Relaxed structures: Sn2Ge3SeTe4

Films of Sn2Ge3SeTe4 with (010) faces were cut to different thicknesses. Each has the bulk's composition, and bare surfaces. Indices refer to the conventional cell of the ordered crystal (Cm). The in-plane lattice was held at the bulk's, and all atoms relaxed.

The (010) surface of Sn2Ge3SeTe4 (Cm), 4.2 Å film, relaxed in PBEsol (GPAW) (doubtful: the k-mesh, or the interpolation on it, may be too coarse):
20
Lattice="21.3702 0.0026 0 -0.0197 6.0885 0 0 0 15.1135" pbc="T T F"
Te 6.475 5.901 6.434
Te 1.977 5.962 6.402
Te 10.579 6.02 6.527
Te 14.882 5.994 6.576
Sn 10.474 3.016 6.724
Se 18.972 5.85 6.69
Ge 2.028 3.03 6.791
Ge 6.377 3.019 6.764
Sn 14.903 2.98 6.769
Ge 19.14 3.266 6.782
Ge 8.465 0.221 8.331
Sn 4.208 6.023 8.345
Ge 12.703 6.075 8.323
Ge 17.052 6.064 8.35
Se 8.297 2.805 8.424
Sn 21.149 6.062 8.389
Te 4.207 2.948 8.538
Te 21.274 2.977 8.587
Te 12.672 2.919 8.711
Te 17.17 2.858 8.679

The (010) surface of Sn2Ge3SeTe4 (Cm), 6.3 Å film, relaxed in PBEsol (GPAW) (doubtful: the k-mesh, or the interpolation on it, may be too coarse):
30
Lattice="21.3702 0.0026 0 -0.0197 6.0885 0 0 0 17.2271" pbc="T T F"
Sn 14.856 3.197 6.466
Te 2.028 5.629 6.476
Sn 10.474 3.198 6.552
Te 6.47 5.749 6.552
Te 10.578 6.017 6.58
Te 14.863 6.015 6.573
Ge 19.007 3.43 6.653
Se 19.003 5.769 6.719
Ge 6.548 3.197 6.797
Ge 2 3.097 6.856
Ge 8.575 0.18 8.614
Te 4.298 2.883 8.614
Se 8.517 2.926 8.614
Te 12.704 2.919 8.614
Te 16.965 2.888 8.614
Te 21.09 2.92 8.614
Sn 4.227 5.913 8.614
Ge 16.919 5.877 8.614
Sn 21.147 5.94 8.614
Ge 12.718 5.987 8.614
Ge 2 3.097 10.371
Ge 6.548 3.197 10.43
Se 19.003 5.769 10.508
Ge 19.007 3.43 10.574
Te 10.578 6.017 10.647
Sn 10.474 3.198 10.675
Te 6.47 5.749 10.675
Te 14.863 6.015 10.654
Sn 14.856 3.197 10.761
Te 2.028 5.629 10.751

The (010) surface of Sn2Ge3SeTe4 (Cm), 8.5 Å film, relaxed in PBEsol (GPAW) (doubtful: the k-mesh, or the interpolation on it, may be too coarse):
40
Lattice="21.3702 0.0026 0 -0.0197 6.0885 0 0 0 19.3406" pbc="T T F"
Te 1.95 5.846 6.304
Te 6.508 5.842 6.401
Te 10.593 6.024 6.472
Te 14.907 5.995 6.483
Sn 14.936 3.028 6.632
Se 18.946 5.798 6.615
Sn 10.381 3.047 6.703
Ge 2.026 3.125 6.791
Ge 19.16 3.302 6.779
Ge 6.406 3.081 6.859
Ge 12.743 0.024 8.28
Ge 8.485 0.162 8.332
Sn 4.185 6.041 8.263
Ge 17.021 6.023 8.323
Sn 21.149 6.063 8.322
Se 8.326 2.805 8.572
Te 4.19 2.943 8.606
Te 12.701 2.914 8.589
Te 17.127 2.857 8.637
Te 21.285 2.98 8.632
Te 6.432 5.9 10.703
Te 10.59 6.023 10.708
Te 14.865 5.989 10.734
Se 19.001 5.85 10.768
Te 2.006 5.957 10.752
Ge 6.346 2.977 11.018
Sn 10.474 3.017 11.019
Ge 19.16 3.208 11.008
Sn 14.88 2.998 11.078
Ge 2.048 3.066 11.061
Ge 17.101 0.038 12.481
Sn 21.076 0.004 12.638
Ge 12.721 0.082 12.55
Ge 8.485 0.257 12.562
Se 8.271 2.752 12.726
Sn 4.242 6.071 12.709
Te 17.203 2.799 12.94
Te 4.231 2.949 12.858
Te 21.288 2.981 12.868
Te 12.645 2.803 13.036
